Crystal record: C6H12N4O8Sn (P-1)

This crystal was built from C6H12N4O8Si (P-1) by replacing Si by Sn.

The geometry is from rVV10 (our DFT code, 420 eV cutoff) under symmetry constraints. Single-point runs followed with the hybrid HSE06+D3(BJ) (VASP).

Computing times, on virtual CPUs of a shared AMD EPYC server
Method | k-points | One run
rVV10 (our DFT code) | 3×3×2 | 64 s on 2 CPUs
r2SCAN+D3(BJ) (our DFT code) | 3×3×2 | 47 s on 2 CPUs
MS1 (VASP) | 3×3×2 | not given
TPSSh (VASP) | 2×2×1 | not given
HSE06+D3(BJ) (VASP) | 2×2×1 | not given
One run is the wall time to compute the 62-atom cell from scratch, at fixed geometry with those k-points, plus any analysis of its bands, orbitals and charges, which differs between methods.

An atom moved by 0.9 Å as the cell relaxed, so its bonds may not be those that it was built with. The formation energy's elemental references include diamond-cubic C.

Property | Method and value
Band gap (eV) | rVV10 gives 2.77, HSE06+D3(BJ) gives 4.10
Formation energy (eV/atom) | rVV10 gives −0.332
Volume per atom (Å³) | rVV10 gives 10.42

In rVV10 the gap is nearly direct; the conduction edge is mainly O p and N p. Local-orbital LDA in the program SIESTA has no result, as its relaxation didn't settle in 14 steps. The hybrid HSE06+D3(BJ) in our DFT code has no result, as its relaxation didn't settle in 14 steps.

At 0 K, rVV10 finds a vibration that is very soft or unstable.

The crystal is triclinic (P-1). Its primitive cell in extended XYZ format, in Å:
62
Lattice="6.9933 -0.164 -0.2706 1.0735 7.3553 -0.047 0.317 1.2862 12.4992" pbc="T T T"
H 7.665 7.098 11.994
H 0.719 1.379 0.188
H 6.801 6.482 10.524
H 1.583 1.995 1.658
H 2.113 5.233 7.925
H 6.271 3.245 4.257
H 1.727 6.977 7.795
H 6.657 1.501 4.387
H 4.981 7.541 11.077
H 3.403 0.936 1.105
H 3.025 1.267 9.999
H 5.359 7.21 2.183
H 2.59 1.215 11.736
H 5.794 7.263 0.446
H 2.536 3.679 10.63
H 5.848 4.799 1.551
H 2.831 4.378 12.255
H 5.553 4.1 -0.073
H 4.166 4.275 11.073
H 4.218 4.202 1.109
H 5.437 2.862 8.008
H 2.947 5.616 4.174
H 5.967 6.896 7.026
H 2.417 1.582 5.156
C 4.083 6.053 6.54
C 4.3 2.425 5.642
C 5.927 1.32 9.33
C 2.457 7.157 2.852
C 2.403 6.24 8.24
C 5.981 2.238 3.942
C 7.649 7.056 10.903
C 0.735 1.421 1.279
C 3.089 4.437 11.193
C 5.295 4.04 0.988
C 4.009 7.979 10.835
C 4.375 0.498 1.347
N 5.799 2.666 8.965
N 2.585 5.811 3.217
N 5.409 6.438 6.286
N 2.975 2.039 5.896
N 6.123 6.152 5.123
N 2.26 2.326 7.058
N 6.357 3.791 9.558
N 2.027 4.686 2.623
O 6.443 1.113 10.537
O 1.941 7.365 1.644
O 3.773 6.526 7.754
O 4.611 1.951 4.427
O 6.616 7.817 8.494
O 1.768 0.661 3.687
O 3.342 5.417 5.808
O 5.042 3.06 6.374
O 5.543 5.614 4.173
O 2.841 2.863 8.009
O 7.315 6.497 5.153
O 1.068 1.98 7.028
O 6.864 3.718 10.687
O 1.52 4.759 1.495
O 6.269 4.827 8.873
O 2.115 3.65 3.309
Sn 2.569 6.404 10.429
Sn 5.815 2.074 1.752